Relaxed structures: Ti5CrRh4

Films of Ti5CrRh4 with (110) faces were cut to different thicknesses. Each has the bulk's composition, and bare surfaces. The in-plane lattice was held at the bulk's, and all atoms relaxed.

The (110) surface of Ti5CrRh4 (P4/mmm), 4.2 Å film, relaxed in PBEsol:
20
Lattice="15.9641 0 0 0 4.2179 0 0 0 15.1091" pbc="T T F"
Ti 0 2.109 6.413
Ti 3.1 2.109 6.422
Ti 12.864 2.109 6.422
Ti 6.22 2.109 6.454
Ti 9.744 2.109 6.454
Rh 1.553 0 6.644
Rh 14.411 0 6.644
Rh 4.641 0 6.656
Rh 11.323 0 6.656
Cr 7.982 0 7.058
Cr 7.982 2.109 8.052
Rh 1.553 2.109 8.465
Rh 4.641 2.109 8.453
Rh 11.323 2.109 8.453
Rh 14.411 2.109 8.465
Ti 0 0 8.696
Ti 3.1 0 8.687
Ti 6.22 0 8.655
Ti 9.744 0 8.655
Ti 12.864 0 8.687

The (110) surface of Ti5CrRh4 (P4/mmm), 4.2 Å film, relaxed in r2SCAN:
20
Lattice="16.1075 0 0 0 4.2446 0 0 0 15.1091" pbc="T T F"
Ti 0 2.122 6.411
Ti 3.106 2.122 6.42
Ti 13.002 2.122 6.42
Ti 6.239 2.122 6.465
Ti 9.869 2.122 6.465
Rh 1.558 0 6.636
Rh 4.648 0 6.644
Rh 11.459 0 6.644
Rh 14.55 0 6.636
Cr 8.054 0 7.095
Cr 8.054 2.122 8.014
Rh 1.558 2.122 8.473
Rh 4.648 2.122 8.465
Rh 11.459 2.122 8.465
Rh 14.55 2.122 8.473
Ti 6.239 0 8.645
Ti 9.869 0 8.645
Ti 0 0 8.698
Ti 3.106 0 8.689
Ti 13.002 0 8.689

The (110) surface of Ti5CrRh4 (P4/mmm), 6.3 Å film, spin-polarized, relaxed in PBEsol:
30
Lattice="15.9641 0 0 0 4.2179 0 0 0 17.2182" pbc="T T F"
Ti 0 2.109 6.333
Ti 3.139 2.109 6.354
Ti 12.825 2.109 6.354
Ti 6.37 2.109 6.506
Ti 9.594 2.109 6.506
Rh 1.58 0 6.621
Rh 4.739 0 6.642
Cr 7.982 0 6.647
Rh 11.225 0 6.642
Rh 14.384 0 6.621
Ti 0 0 8.609
Ti 3.168 0 8.609
Ti 6.384 0 8.609
Ti 9.58 0 8.609
Ti 12.797 0 8.609
Rh 1.572 2.109 8.609
Rh 4.69 2.109 8.609
Cr 7.982 2.109 8.609
Rh 11.274 2.109 8.609
Rh 14.392 2.109 8.609
Rh 1.58 0 10.597
Rh 4.739 0 10.576
Cr 7.982 0 10.571
Rh 11.225 0 10.576
Rh 14.384 0 10.597
Ti 6.37 2.109 10.712
Ti 9.594 2.109 10.712
Ti 0 2.109 10.885
Ti 3.139 2.109 10.864
Ti 12.825 2.109 10.864

The (110) surface of Ti5CrRh4 (P4/mmm), 6.3 Å film, spin-polarized, relaxed in r2SCAN (doubtful):
30
Lattice="16.1075 0 0 0 4.2446 0 0 0 17.2182" pbc="T T F"
Ti 0 2.122 6.28
Ti 3.106 2.122 6.308
Ti 13.001 2.122 6.308
Ti 6.267 2.122 6.495
Ti 9.841 2.122 6.495
Rh 1.556 0 6.596
Rh 4.69 0 6.624
Cr 8.054 0 6.59
Rh 11.418 0 6.624
Rh 14.551 0 6.596
Ti 0 0 8.609
Ti 3.119 0 8.609
Ti 6.34 0 8.609
Ti 9.768 0 8.609
Ti 12.989 0 8.609
Rh 1.524 2.122 8.609
Rh 4.583 2.122 8.609
Cr 8.054 2.122 8.609
Rh 11.524 2.122 8.609
Rh 14.583 2.122 8.609
Rh 1.556 0 10.622
Rh 4.69 0 10.595
Cr 8.054 0 10.628
Rh 11.418 0 10.595
Rh 14.551 0 10.622
Ti 6.267 2.122 10.723
Ti 9.841 2.122 10.723
Ti 0 2.122 10.938
Ti 3.106 2.122 10.91
Ti 13.001 2.122 10.91

The (110) surface of Ti5CrRh4 (P4/mmm), 8.4 Å film, spin-polarized, relaxed in PBEsol:
40
Lattice="15.9641 0 0 0 4.2179 0 0 0 19.3274" pbc="T T F"
Ti 3.184 2.109 6.345
Ti 12.78 2.109 6.345
Ti 0 2.109 6.377
Ti 6.409 2.109 6.467
Ti 9.555 2.109 6.467
Rh 1.594 0 6.64
Rh 4.761 0 6.633
Cr 7.982 0 6.618
Rh 11.203 0 6.633
Rh 14.371 0 6.64
Cr 7.982 2.109 8.541
Ti 0 0 8.591
Ti 3.237 0 8.568
Ti 6.478 0 8.609
Ti 9.486 0 8.609
Ti 12.727 0 8.568
Rh 1.647 2.109 8.599
Rh 4.787 2.109 8.6
Rh 11.177 2.109 8.6
Rh 14.317 2.109 8.599
Rh 1.647 0 10.728
Rh 4.787 0 10.727
Rh 11.177 0 10.727
Rh 14.317 0 10.728
Ti 0 2.109 10.737
Ti 6.478 2.109 10.718
Ti 9.486 2.109 10.718
Cr 7.982 0 10.787
Ti 3.237 2.109 10.76
Ti 12.727 2.109 10.76
Rh 1.594 2.109 12.687
Rh 4.761 2.109 12.694
Cr 7.982 2.109 12.71
Rh 11.203 2.109 12.694
Rh 14.371 2.109 12.687
Ti 0 0 12.95
Ti 6.409 0 12.86
Ti 9.555 0 12.86
Ti 3.184 0 12.982
Ti 12.78 0 12.982
